Relaxed structures: SnS2

Shear strain was applied to SnS2 between [0001] and [11-20]. The strain is the decrease of the right angle between them, in hundredths of a radian. Only the atoms relaxed in the strained cells.

SnS2 (P-3m1), relaxed in sX-LDA (VASP):
{"group": "P-3m1", "cell": {"a": 3.637, "c": 5.863}, "sites": [["S", "2d", "1/3", "2/3", 0.2468], ["Sn", "1a", 0, 0, 0]]}

SnS2 (P-3m1), +0.75% shear strain between [0001] and [11-20], relaxed in HSE06+D3 (VASP):
{"group": "P-1", "cell": {"a": 3.648, "b": 3.648, "c": 6.08, "alpha": 90.22, "beta": 90.22, "gamma": 120.0}, "sites": [["S", "2i", 0.336, 0.6694, 0.2385], ["Sn", "1a", 0, 0, 0]]}

SnS2 (P-3m1), +0.75% shear strain between [0001] and [11-20], relaxed in rVV10 (our DFT code):
{"group": "P-1", "cell": {"a": 3.742, "b": 3.742, "c": 5.835, "alpha": 90.21, "beta": 90.21, "gamma": 120.0}, "sites": [["S", "2i", 0.3357, 0.669, 0.2553], ["Sn", "1a", 0, 0, 0]]}

SnS2 (P-3m1), +0.75% shear strain between [0001] and [11-20], relaxed in r2SCAN+D3(BJ) (our DFT code):
{"group": "P-1", "cell": {"a": 3.659, "b": 3.659, "c": 5.955, "alpha": 90.22, "beta": 90.22, "gamma": 120.0}, "sites": [["S", "2i", 0.3359, 0.6692, 0.2455], ["Sn", "1a", 0, 0, 0]]}

SnS2 (P-3m1), +0.75% shear strain between [0001] and [11-20], relaxed in sX-LDA (VASP):
{"group": "P-1", "cell": {"a": 3.637, "b": 3.637, "c": 5.866, "alpha": 90.21, "beta": 90.21, "gamma": 120.0}, "sites": [["S", "2i", 0.3359, 0.6692, 0.2468], ["Sn", "1a", 0, 0, 0]]}

SnS2 (P-3m1), +0.75% shear strain between [0001] and [11-20], relaxed in LDA (SIESTA) (doubtful: it relaxed to a cell whose proportions differ from the given one's by over 8%):
{"group": "P-1", "cell": {"a": 3.669, "b": 3.669, "c": 5.559, "alpha": 90.21, "beta": 90.21, "gamma": 120.0}, "sites": [["S", "2i", 0.3355, 0.6689, 0.2664], ["Sn", "1a", 0, 0, 0]]}

SnS2 (P-3m1), +1.5% shear strain between [0001] and [11-20], relaxed in HSE06+D3 (VASP):
{"group": "P-1", "cell": {"a": 3.648, "b": 3.648, "c": 6.08, "alpha": 90.43, "beta": 90.43, "gamma": 120.0}, "sites": [["S", "2i", 0.3388, 0.6721, 0.2385], ["Sn", "1a", 0, 0, 0]]}

SnS2 (P-3m1), +1.5% shear strain between [0001] and [11-20], relaxed in rVV10 (our DFT code):
{"group": "P-1", "cell": {"a": 3.742, "b": 3.742, "c": 5.836, "alpha": 90.43, "beta": 90.43, "gamma": 120.0}, "sites": [["S", "2i", 0.338, 0.6713, 0.2553], ["Sn", "1a", 0, 0, 0]]}

SnS2 (P-3m1), +1.5% shear strain between [0001] and [11-20], relaxed in r2SCAN+D3(BJ) (our DFT code):
{"group": "P-1", "cell": {"a": 3.659, "b": 3.659, "c": 5.955, "alpha": 90.43, "beta": 90.43, "gamma": 120.0}, "sites": [["S", "2i", 0.3385, 0.6718, 0.2455], ["Sn", "1a", 0, 0, 0]]}

SnS2 (P-3m1), +1.5% shear strain between [0001] and [11-20], relaxed in sX-LDA (VASP):
{"group": "P-1", "cell": {"a": 3.637, "b": 3.637, "c": 5.866, "alpha": 90.43, "beta": 90.43, "gamma": 120.0}, "sites": [["S", "2i", 0.3385, 0.6718, 0.2468], ["Sn", "1a", 0, 0, 0]]}

SnS2 (P-3m1), +1.5% shear strain between [0001] and [11-20], relaxed in LDA (SIESTA) (doubtful: it relaxed to a cell whose proportions differ from the given one's by over 8%):
{"group": "P-1", "cell": {"a": 3.669, "b": 3.669, "c": 5.559, "alpha": 90.43, "beta": 90.43, "gamma": 120.0}, "sites": [["S", "2i", 0.3378, 0.6711, 0.2664], ["Sn", "1a", 0, 0, 0]]}

SnS2 (P-3m1), +2.25% shear strain between [0001] and [11-20], relaxed in HSE06+D3 (VASP):
{"group": "P-1", "cell": {"a": 3.649, "b": 3.649, "c": 6.081, "alpha": 90.65, "beta": 90.65, "gamma": 120.0}, "sites": [["S", "2i", 0.3415, 0.6748, 0.2385], ["Sn", "1a", 0, 0, 0]]}

SnS2 (P-3m1), +2.25% shear strain between [0001] and [11-20], relaxed in rVV10 (our DFT code):
{"group": "P-1", "cell": {"a": 3.742, "b": 3.742, "c": 5.836, "alpha": 90.64, "beta": 90.64, "gamma": 120.0}, "sites": [["S", "2i", 0.3403, 0.6735, 0.2553], ["Sn", "1a", 0, 0, 0]]}

SnS2 (P-3m1), +2.25% shear strain between [0001] and [11-20], relaxed in r2SCAN+D3(BJ) (our DFT code):
{"group": "P-1", "cell": {"a": 3.659, "b": 3.659, "c": 5.955, "alpha": 90.65, "beta": 90.65, "gamma": 120.0}, "sites": [["S", "2i", 0.3411, 0.6743, 0.2455], ["Sn", "1a", 0, 0, 0]]}

SnS2 (P-3m1), +2.25% shear strain between [0001] and [11-20], relaxed in rev-vdW-DF2 (VASP):
{"group": "P-1", "cell": {"a": 3.687, "b": 3.687, "c": 5.863, "alpha": 90.64, "beta": 90.64, "gamma": 120.0}, "sites": [["S", "2i", 0.3406, 0.6738, 0.253], ["Sn", "1a", 0, 0, 0]]}

SnS2 (P-3m1), +2.25% shear strain between [0001] and [11-20], relaxed in sX-LDA (VASP):
{"group": "P-1", "cell": {"a": 3.637, "b": 3.637, "c": 5.866, "alpha": 90.64, "beta": 90.64, "gamma": 120.0}, "sites": [["S", "2i", 0.3411, 0.6743, 0.2468], ["Sn", "1a", 0, 0, 0]]}

SnS2 (P-3m1), +2.25% shear strain between [0001] and [11-20], relaxed in LDA (SIESTA) (doubtful: it relaxed to a cell whose proportions differ from the given one's by over 8%):
{"group": "P-1", "cell": {"a": 3.669, "b": 3.669, "c": 5.559, "alpha": 90.64, "beta": 90.64, "gamma": 120.0}, "sites": [["S", "2i", 0.3401, 0.6733, 0.2664], ["Sn", "1a", 0, 0, 0]]}
